CsTlPb2Cl6 (R3)

This crystal was modelled from KTlPb2Cl6 (R3) by replacing K by Cs.

How was it computed?
The geometry is from HSE06 (our DFT code, 420 eV cutoff) under symmetry constraints. Values from r2SCAN (our DFT code) follow a separate relaxation.

Computing times, on virtual CPUs of a shared AMD EPYC server
Method | k-points | One run
HSE06 (our DFT code) | 4×4×4 | 54 s on 4 CPUs
r2SCAN (our DFT code) | 4×4×4 | 49 s on 1 CPU
LAK (VASP) | 4×4×4 | not given
TASK (GPAW) | 4×4×4 | not given
r2SCANh (VASP) | 2×2×2 | not given
One run is the wall time to compute the 10-atom cell from scratch, at fixed geometry with those k-points, plus any analysis of its bands, orbitals and charges, which differs between methods. Semilocal runs correct the energies, forces and stresses of r2SCANh (VASP) for a coarse k-mesh, and a single run's time leaves them out.

Spin-orbit coupling is left out of the properties listed below, though the crystal holds Pb and Tl.

Where are the atoms?
The crystal is trigonal (R3). Its primitive cell in JSON:
{"lattice_angstrom": [[-3.9778, 6.5174, 2.2966], [3.9778, 6.5174, 2.2966], [0.0, 6.5174, -4.5932]], "species": ["Cl", "Cl", "Cl", "Cl", "Cl", "Cl", "Cs", "Tl", "Pb", "Pb"], "fractional": [[0.0663, 0.4683, 0.5994], [0.4683, 0.5994, 0.0663], [0.5994, 0.0663, 0.4683], [0.9453, 0.5524, 0.1235], [0.5524, 0.1235, 0.9453], [0.1235, 0.9453, 0.5524], [0.0232, 0.0232, 0.0232], [0.5003, 0.5003, 0.5003], [0.7883, 0.7883, 0.7883], [0.2838, 0.2838, 0.2838]]}

What does the calculation predict?
Property | Method and value
Band gap (eV) | HSE06 gives 3.52, r2SCAN gives 3.14
Formation energy (eV/atom) | HSE06 gives −1.402, r2SCAN gives −1.537
Volume per atom (Å³) | HSE06 gives 35.72, r2SCAN gives 34.99

In HSE06 the gap is nearly direct. Local-orbital LDA in the program SIESTA disagrees on the volume per atom, giving 31.48 Å³.

What is known of its stability?
At 0 K, HSE06 finds no imaginary vibration at the zone centre, though local-orbital LDA in the program SIESTA finds almost no stiffness against one strain.